Trigonal GeZrCSn from first principles

GeZrCSn was built from GeSiCSn (R3m; itself made from SiGe by substitution) by replacing Si by Zr.

Structure relaxed by rVV10 in a DFT program.

Computing times, on virtual CPUs of a shared Intel Xeon (Granite Rapids) server
Method | k-points | One run
rVV10 | 13×13×13 | 2.8 min on 2 CPUs
r2SCAN | 13×13×13 | 3.1 min on 1 CPU
One run is the wall time to compute the 4-atom cell from scratch, at fixed geometry with those k-points, plus any analysis of its bands, orbitals and charges, which differs between methods.

The cell's proportions changed by 43% as it relaxed. A machine-learned potential finds that this structure, once disturbed, distorts and gains at least 79 meV per atom. The density of states is a broadened average over interpolated bands, and can be 20% or more from the value at the Fermi level itself. The formation energy's elemental references include diamond-cubic C. The Fermi velocity is from interpolated bands, which at times puts it 10 to 20% too low. The geometry comes from the rVV10 functional, which tends to make lattice constants too large, by up to about 3%.

data_GeZrCSn
_symmetry_space_group_name_H-M 'R3m'
_symmetry_Int_Tables_number 160
_cell_length_a 3.801
_cell_length_b 3.801
_cell_length_c 21.149
_cell_angle_alpha 90
_cell_angle_beta 90
_cell_angle_gamma 120
loop_
_atom_site_label
_atom_site_fract_x
_atom_site_fract_y
_atom_site_fract_z
C1 0 0 0.8724
Zr1 0 0 0.5146
Ge1 0 0 0.3843
Sn1 0 0 0.9787

In rVV10 it is unstable against its elements.

Formation energy (eV/atom): rVV10 gives 0.171
Volume per atom (Å³): rVV10 gives 22.05
Density of states at E_F (states/eV per atom): rVV10 gives 0.39
Mean Fermi velocity (10⁵ m/s): rVV10 gives 6.7

It has no band gap in rVV10, and the states at the Fermi level are mainly Zr d and Ge p.